Relaxed structures: Sn2Si3CGe4

In Sn2Si3CGe4, every Si atom was replaced by Zr, Ta or Pb. Each began in the structure of Sn2Si3CGe4, and the atoms and the lattice relaxed within its symmetry.

Sn2Zr3CGe4 (Imm2), unstable to distortion according to a learned potential, relaxed in PBEsol (VASP):
{"group": "Imm2", "cell": {"a": 4.066, "b": 4.098, "c": 30.163}, "sites": [["C", "2a", 0, 0, 0.1529], ["Ge", "2a", 0, 0, 0.3456], ["Ge", "2a", 0, 0, 0.5622], ["Ge", "2a", 0, 0, 0.7371], ["Ge", "2a", 0, 0, 0.955], ["Sn", "2b", 0, 0.5, 0.0084], ["Sn", "2b", 0, 0.5, 0.6184], ["Zr", "2b", 0, 0.5, 0.1814], ["Zr", "2b", 0, 0.5, 0.3982], ["Zr", "2b", 0, 0.5, 0.7908]]}

Sn2Pb3CGe4 (Imm2), relaxed in PBEsol (VASP):
{"group": "Imm2", "cell": {"a": 4.198, "b": 4.279, "c": 30.487}, "sites": [["C", "2a", 0, 0, 0.1449], ["Ge", "2a", 0, 0, 0.3489], ["Ge", "2a", 0, 0, 0.5601], ["Ge", "2a", 0, 0, 0.7397], ["Ge", "2a", 0, 0, 0.9581], ["Pb", "2b", 0, 0.5, 0.1836], ["Pb", "2b", 0, 0.5, 0.4026], ["Pb", "2b", 0, 0.5, 0.7927], ["Sn", "2b", 0, 0.5, 0.0089], ["Sn", "2b", 0, 0.5, 0.6107]]}
